Computed properties of CrRuFeGa (F-43m)

CrRuFeGa was derived from MnRuFeAl (F-43m) by replacing Mn by Cr, then replacing Al by Ga.

Method
VASP relaxed the cell in r2SCAN, with PBE PAW potentials (Cr, Fe, Ga_d, Ru_pv), a 450 eV cutoff, Gaussian smearing of 0.1 eV. A copy was also relaxed with PBEsol (GPAW) and the machine-learned potential PET-OMat-S.

Computing times, on virtual CPUs of a shared Intel Xeon server
Method | k-points | One run
r2SCAN (VASP) | 12×12×12 | not given
PBEsol (GPAW) | 12×12×12 | 1.7 min on 4 CPUs
SCAN (GPAW) | 12×12×12 | 3 min on 8 CPUs
TM (VASP) | 12×12×12 | not given
LAK (VASP) | 12×12×12 | not given
RPA@PBEsol (VASP) | n/a | not given
PET-OMat-S | n/a | under 1 s on 1 CPU
PBEsol+DMFT (w2dynamics) | 18×18×18 | not given
One run is the wall time to compute the 4-atom cell from scratch, at fixed geometry with those k-points, plus any analysis of its bands, orbitals and charges, which differs between methods. The RPA's time for a cell covers about twenty starts of its program, on the primitive cell and several k-meshes, which count as one run. DMFT's k-points and times are for primitive cells, which can have fewer atoms, and one run covers its bands and all the iterations of its loop.

r2SCAN tends to overstate a metal's moments. Optical values are for the mean permittivity over polarisations, from direct transitions, broadened by 0.1 eV or more, and lack excitons, local fields and phonons. They have a k-mesh of their own (22×22×22), which can leave them a few per cent off. Free electrons have Gaussian fillings of 0.2 eV here, and an assumed damping of 0.1 eV. In tests on known metals, the reflectance of orange or red light was typically 5 points off, but up to 30 in coloured ones such as copper and gold. Bulk CrRuFeGa was computed with parallel spins. At its relaxed geometry under PBEsol, one antiparallel start ends within 15 meV per magnetic atom, so the true order is left open. That test may not hold for r2SCAN, which finds much larger moments.

Properties
Property | Method and value
Formation energy (eV/atom) | r2SCAN gives 0.032, PBEsol gives −0.098, PET-OMat-S gives −0.053
Spin moment per atom (μB) | r2SCAN gives 0.78, PBEsol gives 0.26
Volume per atom (Å³) | r2SCAN gives 12.68, PBEsol gives 12.17, PET-OMat-S gives 12.54
Reflectance at 589 nm (%) | r2SCAN gives 60.3, PBEsol gives 66.0
Refractive index at 589 nm | r2SCAN gives 3.94, PBEsol gives 4.69

It has no band gap in r2SCAN, and the states at the Fermi level are mainly Fe d and Cr d. Dynamical mean-field theory (PBEsol+DMFT in w2dynamics; U = 4.5 eV and J = 0.7 eV on Cr d; U = 6.6 eV and J = 0.82 eV on Fe d; U = 4.7 eV and J = 0.62 eV on Ru d) describes the paramagnet at 600 K. Such results depend on U and J. The paramagnet is a metal whose quasiparticles are damped, so its mass enhancement is rough. It has a mass enhancement of 2.4 and unscreened d moments of up to 1.4 μB.

Stability
At 0 K, PET-OMat-S finds no imaginary vibration in a supercell of 32 atoms. In r2SCAN it is unstable against its elements. The RPA's numerical error is about 5 meV per atom in a crystal with a clear gap and 15 in one without (40 in a magnetic metal), or at times three times that, so it doesn't resolve smaller differences. Its formation energies count from magnetic elements whose own energies can be 0.1 to 0.2 eV per atom off. In RPA@PBEsol (VASP), at the r2SCAN geometry and so with some strain energy, this crystal's formation energy from the elements is −0.144 eV/atom.

Structure
{"space_group": "F-43m (No. 216)", "abc_angstrom": [5.876, 5.876, 5.876], "angles": [90, 90, 90], "sites": [["Ga", "4b", 0, 0, 0.5], ["Cr", "4a", 0, 0, 0], ["Fe", "4c", 0.25, 0.25, 0.25], ["Ru", "4d", 0.25, 0.25, 0.75]]}